CdBeZnHgTe4 (I-4)

CdBeZnHgTe4 was built from CdHg3Se4 (I-42m) by replacing 66.7% of the Hg by Zn in an ordered pattern, then replacing Se by Te, then replacing 50% of the Zn by Be in an ordered pattern.

VASP relaxed the cell in PBEsol, with PBE PAW potentials (Be, Zn, Cd, Te, Hg), a 450 eV cutoff, Gaussian smearing of 0.02 eV. A copy was also relaxed with the hybrid HSE06 (VASP) and the machine-learned potential SevenNet-l3i5.

Computing times, on virtual CPUs of a shared Intel Xeon server
Method | k-points | One run
PBEsol (VASP) | 5×5×5 | not given
r2SCAN (GPAW) | 5×5×5 | 4.3 min on 8 CPUs
TASK (GPAW) | 5×5×5 | 3.5 min on 4 CPUs
HSEsol (VASP) | 3×3×3 | not given
HSE06 (VASP) | 3×3×3 | not given
SevenNet-l3i5 | n/a | under 1 s on 1 CPU
One run is the wall time to compute the 8-atom cell from scratch, at fixed geometry with those k-points, plus any analysis of its bands, orbitals and charges, which differs between methods. Semilocal runs correct the energies, forces and stresses of HSEsol (VASP) and HSE06 (VASP) for a coarse k-mesh, and a single run's time leaves them out.

Spin-orbit coupling is left out of the properties listed below, though the crystal holds Hg and Te. The HSE06 k-mesh is coarse, which can put its gap about 0.05 eV off.

The crystal is tetragonal (I-4). Its primitive cell in extended XYZ format, in Å:
8
Lattice="-3.0985 3.0985 6.074 3.0985 -3.0985 6.074 3.0985 3.0985 -6.074" pbc="T T T"
Te 1.785 -1.627 4.63
Te 1.472 1.314 1.444
Te 1.314 4.725 -1.444
Te 1.627 1.785 7.518
Cd 0 0 6.074
Be 0 0 0
Zn 3.099 0 3.037
Hg 0 3.099 3.037

At 0 K, PBEsol finds no imaginary vibration at the zone centre.

Property | Method and value
Band gap (eV) | PBEsol gives 0.94, HSE06 gives 1.75
Formation energy (eV/atom) | PBEsol gives −0.305, HSE06 gives −0.476, SevenNet-l3i5 gives −0.367
Volume per atom (Å³) | PBEsol gives 29.16, HSE06 gives 29.92, SevenNet-l3i5 gives 31.03
Bulk modulus (GPa) | PBEsol gives 48, SevenNet-l3i5 gives 42
Harmonic-mean electron mass (m_e) | PBEsol gives 0.080, HSE06 gives 0.115
Harmonic-mean hole mass (m_e) | PBEsol gives 0.18, HSE06 gives 0.23

In PBEsol the gap is direct; the valence edge is mainly Te p; the conduction edge is mainly Te s and Hg s.